Relaxed structures: Ca2As2O7

In Ca2As2O7, one O atom in 21 (site 1 of 3) was replaced by H, S or Se. All runs used one cell of 33 atoms, in which the atoms and the lattice relaxed.

Ca2As2O7 (C2/m), relaxed in r2SCAN+D3(BJ):
{"group": "C2/m", "cell": {"a": 7.045, "b": 9.271, "c": 4.893, "beta": 101.38}, "sites": [["As", "4i", 0.2268, 0, 0.41], ["Ca", "4g", 0, 0.3059, 0], ["O", "2c", 0, 0, 0.5], ["O", "4i", 0.1185, 0.5, 0.2851], ["O", "8j", 0.2349, 0.1502, 0.2244]]}

H substituting for O (site 1 of 3) in Ca2As2O7 (C2/m), 1 in 21, spin-polarized, relaxed in HSE06 (doubtful: the cell's symmetry or starting geometry may have kept it from a lower structure):
{"group": "C2/m", "cell": {"a": 13.343, "b": 9.397, "c": 7.717, "beta": 94.81}, "sites": [["As", "4i", 0.0621, 0.5, 0.7876], ["As", "4i", 0.1074, 0, 0.8843], ["As", "4i", 0.2274, 0, 0.4474], ["Ca", "4h", 0, 0.1907, 0.5], ["Ca", "8j", 0.1671, 0.3097, 0.1678], ["H", "2a", 0, 0, 0], ["O", "4i", 0.0598, 0, 0.6752], ["O", "4i", 0.1072, 0.5, 0.9953], ["O", "4i", 0.1728, 0.5, 0.6831], ["O", "4i", 0.2199, 0.5, 0.3496], ["O", "8j", 0.0009, 0.3522, 0.2722], ["O", "8j", 0.1622, 0.1473, 0.3932], ["O", "8j", 0.1734, 0.1491, 0.9368]]}

H substituting for O (site 1 of 3) in Ca2As2O7 (C2/m), 1 in 21, spin-polarized, relaxed in PBEsol (doubtful: the cell's symmetry or starting geometry may have kept it from a lower structure):
{"group": "C2/m", "cell": {"a": 13.285, "b": 9.354, "c": 7.704, "beta": 94.84}, "sites": [["As", "4i", 0.0598, 0.5, 0.7873], ["As", "4i", 0.1073, 0, 0.8819], ["As", "4i", 0.2266, 0, 0.4515], ["Ca", "4h", 0, 0.1924, 0.5], ["Ca", "8j", 0.1676, 0.3088, 0.1668], ["H", "2a", 0, 0, 0], ["O", "4i", 0.0597, 0, 0.6697], ["O", "4i", 0.109, 0.5, 0.9953], ["O", "4i", 0.1666, 0.5, 0.6681], ["O", "4i", 0.2231, 0.5, 0.3414], ["O", "8j", 0.0044, 0.3498, 0.27], ["O", "8j", 0.1617, 0.1494, 0.393], ["O", "8j", 0.1737, 0.1516, 0.936]]}

H substituting for O (site 1 of 3) in Ca2As2O7 (C2/m), 1 in 21, spin-polarized, relaxed in r2SCAN (doubtful: the cell's symmetry or starting geometry may have kept it from a lower structure):
{"group": "C2/m", "cell": {"a": 13.296, "b": 9.364, "c": 7.723, "beta": 94.98}, "sites": [["As", "4i", 0.0628, 0.5, 0.79], ["As", "4i", 0.1074, 0, 0.8839], ["As", "4i", 0.2272, 0, 0.4473], ["Ca", "4h", 0, 0.1914, 0.5], ["Ca", "8j", 0.1669, 0.3085, 0.1686], ["H", "2a", 0, 0, 0], ["O", "4i", 0.0602, 0, 0.6737], ["O", "4i", 0.1067, 0.5, 0.9992], ["O", "4i", 0.1773, 0.5, 0.6938], ["O", "4i", 0.2168, 0.5, 0.3512], ["O", "8j", 0.0001, 0.3512, 0.2715], ["O", "8j", 0.1612, 0.1484, 0.3953], ["O", "8j", 0.1741, 0.1502, 0.9358]]}

H substituting for O (site 1 of 3) in Ca2As2O7 (C2/m), 1 in 21, spin-polarized, relaxed in r2SCAN+D3(BJ) (doubtful: the cell's symmetry or starting geometry may have kept it from a lower structure):
{"group": "C2/m", "cell": {"a": 13.238, "b": 9.316, "c": 7.708, "beta": 94.93}, "sites": [["As", "4i", 0.063, 0.5, 0.7913], ["As", "4i", 0.1072, 0, 0.8833], ["As", "4i", 0.2272, 0, 0.4477], ["Ca", "4h", 0, 0.192, 0.5], ["Ca", "8j", 0.1668, 0.3078, 0.1689], ["H", "2a", 0, 0, 0], ["O", "4i", 0.0603, 0, 0.6729], ["O", "4i", 0.1065, 0.5, 0.0009], ["O", "4i", 0.1785, 0.5, 0.6968], ["O", "4i", 0.2156, 0.5, 0.3515], ["O", "8j", 0.0002, 0.3505, 0.7292], ["O", "8j", 0.161, 0.1492, 0.3965], ["O", "8j", 0.174, 0.1509, 0.9352]]}

S substituting for O (site 1 of 3) in Ca2As2O7 (C2/m), 1 in 21, relaxed in HSE06 (doubtful: the cell's symmetry or starting geometry may have kept it from a lower structure):
{"group": "C2/m", "cell": {"a": 13.542, "b": 9.247, "c": 7.862, "beta": 96.39}, "sites": [["As", "4i", 0.0676, 0.5, 0.7832], ["As", "4i", 0.1294, 0, 0.8531], ["As", "4i", 0.2283, 0, 0.4516], ["Ca", "4h", 0, 0.1938, 0.5], ["Ca", "8j", 0.1554, 0.2996, 0.1616], ["O", "4i", 0.0727, 0, 0.6546], ["O", "4i", 0.1091, 0.5, 0.9904], ["O", "4i", 0.1747, 0.5, 0.68], ["O", "4i", 0.2161, 0.5, 0.3477], ["O", "8j", 0.003, 0.3508, 0.7264], ["O", "8j", 0.1634, 0.1492, 0.3952], ["O", "8j", 0.1858, 0.1532, 0.9166], ["S", "2a", 0, 0, 0]]}

S substituting for O (site 1 of 3) in Ca2As2O7 (C2/m), 1 in 21, relaxed in PBEsol (doubtful: the cell's symmetry or starting geometry may have kept it from a lower structure):
{"group": "C2/m", "cell": {"a": 13.445, "b": 9.167, "c": 7.863, "beta": 96.41}, "sites": [["As", "4i", 0.0689, 0.5, 0.7871], ["As", "4i", 0.1312, 0, 0.8511], ["As", "4i", 0.2265, 0, 0.4536], ["Ca", "4h", 0, 0.1951, 0.5], ["Ca", "8j", 0.1539, 0.2965, 0.1613], ["O", "4i", 0.0732, 0, 0.651], ["O", "4i", 0.1083, 0.5, 0.9973], ["O", "4i", 0.1826, 0.5, 0.6955], ["O", "4i", 0.2132, 0.5, 0.3463], ["O", "8j", 0.0037, 0.3482, 0.7277], ["O", "8j", 0.1607, 0.1525, 0.3988], ["O", "8j", 0.1874, 0.1566, 0.9153], ["S", "2a", 0, 0, 0]]}

S substituting for O (site 1 of 3) in Ca2As2O7 (C2/m), 1 in 21, relaxed in r2SCAN (doubtful: the cell's symmetry or starting geometry may have kept it from a lower structure):
{"group": "C2/m", "cell": {"a": 13.471, "b": 9.168, "c": 7.9, "beta": 96.69}, "sites": [["As", "4i", 0.0695, 0.5, 0.7869], ["As", "4i", 0.1299, 0, 0.852], ["As", "4i", 0.2284, 0, 0.4522], ["Ca", "4h", 0, 0.1953, 0.5], ["Ca", "8j", 0.154, 0.2967, 0.1619], ["O", "4i", 0.0727, 0, 0.6538], ["O", "4i", 0.1089, 0.5, 0.995], ["O", "4i", 0.1811, 0.5, 0.6937], ["O", "4i", 0.2115, 0.5, 0.35], ["O", "8j", 0.0046, 0.3491, 0.7282], ["O", "8j", 0.162, 0.1511, 0.399], ["O", "8j", 0.1868, 0.1551, 0.9147], ["S", "2a", 0, 0, 0]]}

S substituting for O (site 1 of 3) in Ca2As2O7 (C2/m), 1 in 21, relaxed in r2SCAN+D3(BJ) (doubtful: the cell's symmetry or starting geometry may have kept it from a lower structure):
{"group": "C2/m", "cell": {"a": 13.401, "b": 9.097, "c": 7.895, "beta": 96.66}, "sites": [["As", "4i", 0.07, 0.5, 0.7882], ["As", "4i", 0.13, 0, 0.851], ["As", "4i", 0.2284, 0, 0.4534], ["Ca", "4h", 0, 0.1963, 0.5], ["Ca", "8j", 0.1535, 0.2951, 0.1616], ["O", "4i", 0.0723, 0, 0.6532], ["O", "4i", 0.1092, 0.5, 0.9963], ["O", "4i", 0.1822, 0.5, 0.6954], ["O", "4i", 0.2105, 0.5, 0.3495], ["O", "8j", 0.005, 0.3481, 0.7294], ["O", "8j", 0.1618, 0.1522, 0.4007], ["O", "8j", 0.1869, 0.1564, 0.9136], ["S", "2a", 0, 0, 0]]}

Se substituting for O (site 1 of 3) in Ca2As2O7 (C2/m), 1 in 21, relaxed in HSE06 (doubtful: the cell's symmetry or starting geometry may have kept it from a lower structure):
{"group": "C2/m", "cell": {"a": 13.417, "b": 9.119, "c": 7.969, "beta": 93.57}, "sites": [["As", "4i", 0.0668, 0.5, 0.7748], ["As", "4i", 0.1501, 0, 0.8108], ["As", "4i", 0.2254, 0, 0.4511], ["Ca", "4h", 0, 0.1985, 0.5], ["Ca", "8j", 0.1431, 0.2768, 0.132], ["O", "4i", 0.0698, 0, 0.6402], ["O", "4i", 0.1189, 0.5, 0.9694], ["O", "4i", 0.1535, 0.5, 0.6198], ["O", "4i", 0.2388, 0.5, 0.3385], ["O", "8j", 0.0001, 0.3489, 0.2668], ["O", "8j", 0.1677, 0.1522, 0.3845], ["O", "8j", 0.1912, 0.159, 0.8941], ["Se", "2a", 0, 0, 0]]}

Se substituting for O (site 1 of 3) in Ca2As2O7 (C2/m), 1 in 21, relaxed in PBEsol (doubtful: the cell's symmetry or starting geometry may have kept it from a lower structure):
{"group": "C2/m", "cell": {"a": 13.347, "b": 9.048, "c": 7.952, "beta": 94.02}, "sites": [["As", "4i", 0.0675, 0.5, 0.7764], ["As", "4i", 0.1485, 0, 0.8143], ["As", "4i", 0.2251, 0, 0.4556], ["Ca", "4h", 0, 0.2011, 0.5], ["Ca", "8j", 0.1443, 0.2784, 0.1348], ["O", "4i", 0.0697, 0, 0.6369], ["O", "4i", 0.1218, 0.5, 0.9729], ["O", "4i", 0.1505, 0.5, 0.6123], ["O", "4i", 0.2354, 0.5, 0.3319], ["O", "8j", 0.0007, 0.3462, 0.2641], ["O", "8j", 0.1671, 0.1552, 0.3873], ["O", "8j", 0.1902, 0.1631, 0.8956], ["Se", "2a", 0, 0, 0]]}

Se substituting for O (site 1 of 3) in Ca2As2O7 (C2/m), 1 in 21, relaxed in r2SCAN (doubtful: the cell's symmetry or starting geometry may have kept it from a lower structure):
{"group": "C2/m", "cell": {"a": 13.377, "b": 9.044, "c": 7.98, "beta": 94.24}, "sites": [["As", "4i", 0.0672, 0.5, 0.7759], ["As", "4i", 0.1486, 0, 0.8129], ["As", "4i", 0.2273, 0, 0.4548], ["Ca", "4h", 0, 0.2009, 0.5], ["Ca", "8j", 0.1441, 0.2776, 0.1347], ["O", "4i", 0.0691, 0, 0.6393], ["O", "4i", 0.1217, 0.5, 0.9705], ["O", "4i", 0.1503, 0.5, 0.6148], ["O", "4i", 0.2357, 0.5, 0.3342], ["O", "8j", 0.0007, 0.3474, 0.2643], ["O", "8j", 0.1687, 0.1539, 0.3878], ["O", "8j", 0.1902, 0.1619, 0.8937], ["Se", "2a", 0, 0, 0]]}

Se substituting for O (site 1 of 3) in Ca2As2O7 (C2/m), 1 in 21, relaxed in r2SCAN+D3(BJ) (doubtful: the cell's symmetry or starting geometry may have kept it from a lower structure):
{"group": "C2/m", "cell": {"a": 13.304, "b": 8.96, "c": 7.98, "beta": 94.38}, "sites": [["As", "4i", 0.0678, 0.5, 0.7771], ["As", "4i", 0.1487, 0, 0.812], ["As", "4i", 0.2278, 0, 0.456], ["Ca", "4h", 0, 0.2028, 0.5], ["Ca", "8j", 0.1439, 0.276, 0.1343], ["O", "4i", 0.0688, 0, 0.6386], ["O", "4i", 0.1234, 0.5, 0.971], ["O", "4i", 0.1493, 0.5, 0.6135], ["O", "4i", 0.2349, 0.5, 0.3332], ["O", "8j", 0.0005, 0.3463, 0.2625], ["O", "8j", 0.1689, 0.1552, 0.3889], ["O", "8j", 0.1897, 0.1638, 0.8922], ["Se", "2a", 0, 0, 0]]}
